Relaxed structures: MnSi

In MnSi, every Mn atom was replaced by Fe, Co or Ru. Each began in the structure of MnSi, and the atoms and the lattice relaxed within its symmetry.

RuSi (P213), held on the lattice of MnSi, relaxed in PBEsol (VASP):
{"group": "P2_13", "cell": {"a": 4.472}, "sites": [["Ru", "4a", 0.1406, 0.8594, 0.3594], ["Si", "4a", 0.1576, 0.6576, 0.8424]]}
